Zn2NH (R-3m)

This crystal was derived from Ca2NH (R-3m) by replacing Ca by Zn.

How was it computed?
We optimised the atoms and lattice with plane-wave r2SCAN in our DFT code, keeping the symmetry. We then ran RPA@r2SCAN (VASP) on the result. For comparison we relaxed it with PBEsol (ABINIT).

Computing times, on virtual CPUs of a shared AMD EPYC server
Method | k-points | One run
r2SCAN (our DFT code) | 14×14×14 | 39 s on 1 CPU
r2SCAN (GPAW) | 14×14×14 | not given
PBEsol (ABINIT) | 14×14×14 | not given
HSE06 (our DFT code) | 13×13×13 | 33 s on 6 CPUs
RPA@r2SCAN (VASP) | n/a | not given
One run is the wall time to compute the 4-atom cell from scratch, at fixed geometry with those k-points, plus any analysis of its bands, orbitals and charges, which differs between methods. The RPA's time for a cell covers about twenty starts of its program, on the primitive cell and several k-meshes, which count as one run.

A machine-learned potential finds that this structure, once disturbed, distorts and gains at least 192 meV per atom. The RPA's numerical error is about 5 meV per atom in a crystal with a clear gap and 15 in one without, or at times three times that, so it doesn't resolve smaller differences. The Fermi velocity is from interpolated bands, which at times puts it 10 to 20% too low. The density of states is a broadened average over interpolated bands, and can be 20% or more from the value at the Fermi level itself.

What does the calculation predict?
Property | r2SCAN | PBEsol | RPA@r2SCAN
Formation energy (eV/atom) | 0.294 | 0.292 | 0.289
Volume per atom (Å³) | 10.17 | 9.82 | n/a
Density of states at E_F (states/eV per atom) | 0.12 | 0.17 | n/a
Mean Fermi velocity (10⁵ m/s) | n/a | 3.7 | n/a

It has no band gap in r2SCAN.

What is known of its stability?
At 0 K, vdW-DF3-opt1 in the program Quantum ESPRESSO finds it unstable, with imaginary vibration at the zone centre (down to 581i cm⁻¹). In r2SCAN it is unstable against its elements.

Where are the atoms?
{"space_group": "R-3m (No. 166, hexagonal axes)", "abc_angstrom": [3.108, 3.108, 14.578], "angles": [90, 90, 120], "sites": [["H", "3b", 0, 0, 0.5], ["N", "3a", 0, 0, 0], ["Zn", "6c", 0, 0, 0.2617]]}